Relaxed structures: SmVO3

Films of SmVO3 with (001) faces were cut to different thicknesses. Each has the bulk's composition, and bare surfaces. The in-plane lattice was held at the bulk's, and all atoms relaxed.

SmVO3 (Pnma), spin-polarized, relaxed in PBEsol:
{"group": "Pnma", "cell": {"a": 5.376, "b": 7.608, "c": 5.371}, "sites": [["O", "4c", 0.0057, 0.75, 0.0503], ["O", "8d", 0.2203, 0.5262, 0.7201], ["Sm", "4c", 0.0235, 0.25, 0.4965], ["V", "4a", 0, 0, 0]]}

The (001) surface of SmVO3 (Pnma), 5.4 Å film, spin-polarized, relaxed in PBEsol:
20
Lattice="5.378 0 0 0 7.6101 0 0 0 18.002" pbc="T T F"
O 1.612 0.002 6.692
O 1.612 3.803 6.692
Sm 2.662 1.903 7.616
Sm 2.661 5.708 7.611
O 5.301 1.903 7.708
V 0.166 3.806 7.735
O 5.304 5.708 7.7
V 0.166 7.609 7.735
O 3.703 3.808 8.612
O 3.703 7.607 8.612
O 1.014 3.808 9.39
O 1.014 7.607 9.39
O 2.612 1.903 10.294
V 2.855 3.806 10.266
O 2.615 5.708 10.302
V 2.855 7.609 10.266
Sm 5.351 1.903 10.386
Sm 5.35 5.708 10.391
O 4.301 0.002 11.31
O 4.301 3.803 11.31

The (001) surface of SmVO3 (Pnma), 8.1 Å film, spin-polarized, relaxed in PBEsol:
30
Lattice="5.378 0 0 0 7.6101 0 0 0 20.6917" pbc="T T F"
O 1.731 3.866 6.699
O 1.731 7.549 6.699
O 5.106 5.708 7.322
O 0.089 1.903 7.627
Sm 2.733 1.903 7.58
V 0.227 3.893 7.639
V 0.227 7.522 7.639
Sm 2.781 5.708 7.775
O 3.846 0.094 8.74
O 3.846 3.711 8.74
O 1.113 4.148 9.253
O 1.113 7.267 9.253
Sm 5.339 1.903 10.042
O 2.352 1.903 10.151
V 2.689 0 10.346
V 2.689 3.805 10.346
O 3.026 5.708 10.541
Sm 0.039 5.708 10.65
O 4.265 0.343 11.438
O 4.265 3.462 11.438
O 1.532 3.899 11.952
O 1.532 7.516 11.952
Sm 2.597 1.903 12.917
V 5.151 0.088 13.053
V 5.151 3.717 13.053
Sm 2.645 5.708 13.111
O 5.289 5.708 13.065
O 0.272 1.903 13.37
O 3.647 0.061 13.992
O 3.647 3.744 13.992
